Relaxed structures: Au2NaClBr2

Hydrostatic pressure was applied to Au2NaClBr2. The atoms and the lattice relaxed at each pressure.

Au2NaClBr2 (P3m1), unstable to distortion according to a learned potential, relaxed in PBE (VASP):
{"group": "P3m1", "cell": {"a": 4.23, "c": 9.5}, "sites": [["Au", "1b", "1/3", "2/3", 0.3337], ["Au", "1c", "2/3", "1/3", 0.6567], ["Br", "1a", 0, 0, 0.5137], ["Br", "1c", "2/3", "1/3", 0.1828], ["Cl", "1b", "1/3", "2/3", 0.8359], ["Na", "1a", 0, 0, 0.9772]]}

Au2NaClBr2 (P3m1), unstable to distortion according to a learned potential, relaxed in r2SCAN (VASP):
{"group": "P3m1", "cell": {"a": 4.151, "c": 9.496}, "sites": [["Au", "1b", "1/3", "2/3", 0.337], ["Au", "1c", "2/3", "1/3", 0.6642], ["Br", "1a", 0, 0, 0.5101], ["Br", "1c", "2/3", "1/3", 0.1733], ["Cl", "1b", "1/3", "2/3", 0.8338], ["Na", "1a", 0, 0, 0.9816]]}

Au2NaClBr2 (P3m1), at 0.5 GPa, relaxed in PBE (VASP):
{"group": "P3m1", "cell": {"a": 4.199, "c": 9.469}, "sites": [["Au", "1b", "1/3", "2/3", 0.3353], ["Au", "1c", "2/3", "1/3", 0.6607], ["Br", "1a", 0, 0, 0.5115], ["Br", "1c", "2/3", "1/3", 0.1785], ["Cl", "1b", "1/3", "2/3", 0.8343], ["Na", "1a", 0, 0, 0.9797]]}

Au2NaClBr2 (P3m1), at 1 GPa, relaxed in PBE (VASP):
{"group": "P3m1", "cell": {"a": 4.18, "c": 9.416}, "sites": [["Au", "1b", "1/3", "2/3", 0.3357], ["Au", "1c", "2/3", "1/3", 0.6629], ["Br", "1a", 0, 0, 0.5106], ["Br", "1c", "2/3", "1/3", 0.1762], ["Cl", "1b", "1/3", "2/3", 0.8339], ["Na", "1a", 0, 0, 0.9808]]}

Au2NaClBr2 (P3m1), at 1 GPa, relaxed in PBE+D4 (CP2K):
{"group": "P3m1", "cell": {"a": 4.14, "c": 9.232}, "sites": [["Au", "1b", "1/3", "2/3", 0.3381], ["Au", "1c", "2/3", "1/3", 0.6654], ["Br", "1a", 0, 0, 0.5076], ["Br", "1c", "2/3", "1/3", 0.1726], ["Cl", "1b", "1/3", "2/3", 0.8308], ["Na", "1a", 0, 0, 0.9855]]}

Au2NaClBr2 (P3m1), at 2 GPa, relaxed in PBE (VASP):
{"group": "P3m1", "cell": {"a": 4.155, "c": 9.296}, "sites": [["Au", "1b", "1/3", "2/3", 0.3357], ["Au", "1c", "2/3", "1/3", 0.6657], ["Br", "1a", 0, 0, 0.5098], ["Br", "1c", "2/3", "1/3", 0.1731], ["Cl", "1b", "1/3", "2/3", 0.834], ["Na", "1a", 0, 0, 0.9817]]}

Au2NaClBr2 (P3m1), at 2 GPa, relaxed in r2SCAN (VASP):
{"group": "P3m1", "cell": {"a": 4.1, "c": 9.294}, "sites": [["Au", "1b", "1/3", "2/3", 0.3361], ["Au", "1c", "2/3", "1/3", 0.6687], ["Br", "1a", 0, 0, 0.5088], ["Br", "1c", "2/3", "1/3", 0.1681], ["Cl", "1b", "1/3", "2/3", 0.835], ["Na", "1a", 0, 0, 0.9833]]}
